Relaxed structures: Al2PAs

In Al2PAs, one Al atom in 14 (next to 3 As and 1 P) was replaced by Mg, Cd or Sn. All runs used one cell of 28 atoms, in which the atoms and the lattice relaxed.

Mg substituting for Al (next to 3 As and 1 P) in Al2PAs (R3m), 1 in 14, relaxed in PBEsol (GPAW):
{"group": "R3", "cell": {"a": 10.419, "c": 19.581}, "sites": [["Al", "3a", 0, 0, 0.1394], ["Al", "9b", 0.0473, 0.2377, 0.8085], ["Al", "9b", 0.0496, 0.2383, 0.3135], ["Al", "9b", 0.1415, 0.7155, 0.1394], ["Al", "9b", 0.1418, 0.7132, 0.6452], ["As", "3a", 0, 0, 0.2663], ["As", "9b", 0.0468, 0.2403, 0.9344], ["As", "9b", 0.1371, 0.7159, 0.264], ["Mg", "3a", 0, 0, 0.6495], ["P", "3a", 0, 0, 0.7755], ["P", "9b", 0.0486, 0.2385, 0.4348], ["P", "9b", 0.1444, 0.7162, 0.7666]]}

Cd substituting for Al (next to 3 As and 1 P) in Al2PAs (R3m), 1 in 14, relaxed in PBEsol (GPAW):
{"group": "R3", "cell": {"a": 10.428, "c": 19.579}, "sites": [["Al", "3a", 0, 0, 0.1395], ["Al", "9b", 0.0475, 0.2381, 0.8084], ["Al", "9b", 0.0488, 0.2378, 0.3137], ["Al", "9b", 0.1416, 0.7156, 0.1392], ["Al", "9b", 0.1427, 0.7132, 0.6453], ["As", "3a", 0, 0, 0.2665], ["As", "9b", 0.0468, 0.2403, 0.9343], ["As", "9b", 0.1349, 0.7164, 0.2638], ["Cd", "3a", 0, 0, 0.6492], ["P", "3a", 0, 0, 0.776], ["P", "9b", 0.0487, 0.2385, 0.435], ["P", "9b", 0.1445, 0.7162, 0.7666]]}

Sn substituting for Al (next to 3 As and 1 P) in Al2PAs (R3m), 1 in 14, relaxed in PBEsol (GPAW):
{"group": "R3", "cell": {"a": 10.453, "c": 19.465}, "sites": [["Al", "3a", 0, 0, 0.8595], ["Al", "9b", 0.0466, 0.8128, 0.0203], ["Al", "9b", 0.048, 0.8093, 0.5286], ["Al", "9b", 0.1405, 0.4249, 0.8587], ["Al", "9b", 0.1419, 0.4324, 0.353], ["As", "3a", 0, 0, 0.7327], ["As", "9b", 0.0511, 0.7979, 0.402], ["As", "9b", 0.1421, 0.4283, 0.7326], ["P", "3a", 0, 0, 0.2256], ["P", "9b", 0.0477, 0.8104, 0.8988], ["P", "9b", 0.1428, 0.4281, 0.2314], ["Sn", "3a", 0, 0, 0.3555]]}
